Relaxed structures: Ag2InGaSe4

Biaxial strain was applied to Ag2InGaSe4 in the (110) plane. Positive strain is tensile. The atoms and the rest of the lattice relaxed, so that the only stress is the imposed one.

Ag2InGaSe4 (I-4), relaxed in PBEsol (GPAW):
{"group": "I-4", "cell": {"a": 5.988, "c": 11.525}, "sites": [["Ag", "2a", 0, 0, 0], ["Ag", "2d", 0, 0.5, 0.75], ["Ga", "2c", 0, 0.5, 0.25], ["In", "2b", 0, 0, 0.5], ["Se", "8g", 0.2373, 0.7381, 0.1306]]}

Ag2InGaSe4 (I-4), -2.4% biaxial strain in the (110) plane, relaxed in PBEsol (GPAW):
{"group": "C2", "cell": {"a": 8.266, "b": 11.248, "c": 5.992, "beta": 133.55}, "sites": [["Ag", "2a", 0, 0.9953, 0], ["Ag", "2b", 0, 0.2454, 0.5], ["Ga", "2b", 0, 0.7489, 0.5], ["In", "2a", 0, 0.4983, 0], ["Se", "4c", 0.2382, 0.6337, 0.9733], ["Se", "4c", 0.2394, 0.8724, 0.5006]]}

Ag2InGaSe4 (I-4), -1.2% biaxial strain in the (110) plane, relaxed in PBEsol (GPAW):
{"group": "C2", "cell": {"a": 8.367, "b": 11.387, "c": 5.99, "beta": 134.29}, "sites": [["Ag", "2a", 0, 0.9977, 0], ["Ag", "2b", 0, 0.2479, 0.5], ["Ga", "2b", 0, 0.7494, 0.5], ["In", "2a", 0, 0.4992, 0], ["Se", "4c", 0.2382, 0.6321, 0.9744], ["Se", "4c", 0.2383, 0.8708, 0.4999]]}

Ag2InGaSe4 (I-4), +1.2% biaxial strain in the (110) plane, relaxed in PBEsol (GPAW):
{"group": "C2", "cell": {"a": 8.367, "b": 11.663, "c": 5.988, "beta": 134.3}, "sites": [["Ag", "2a", 0, 0.002, 0], ["Ag", "2b", 0, 0.7518, 0.5], ["Ga", "2b", 0, 0.2506, 0.5], ["In", "2a", 0, 0.5008, 0], ["Se", "4c", 0.2378, 0.3681, 0.9741], ["Se", "4c", 0.2382, 0.1293, 0.5001]]}

Ag2InGaSe4 (I-4), +2.4% biaxial strain in the (110) plane, relaxed in PBEsol (GPAW):
{"group": "C2", "cell": {"a": 8.272, "b": 11.802, "c": 5.99, "beta": 133.62}, "sites": [["Ag", "2a", 0, 0.0042, 0], ["Ag", "2b", 0, 0.7539, 0.5], ["Ga", "2b", 0, 0.2507, 0.5], ["In", "2a", 0, 0.5012, 0], ["Se", "4c", 0.2375, 0.3669, 0.9724], ["Se", "4c", 0.2396, 0.1281, 0.5015]]}

Ag2InGaSe4 (I-4), +2.4% biaxial strain in the (110) plane, other dimensions held, relaxed in PBEsol (GPAW):
{"group": "C2", "cell": {"a": 8.469, "b": 11.802, "c": 6.061, "beta": 134.32}, "sites": [["Ag", "2a", 0, 0.0018, 0], ["Ag", "2b", 0, 0.7512, 0.5], ["Ga", "2b", 0, 0.2507, 0.5], ["In", "2a", 0, 0.5008, 0], ["Se", "4c", 0.2365, 0.3683, 0.9729], ["Se", "4c", 0.2381, 0.1294, 0.5014]]}
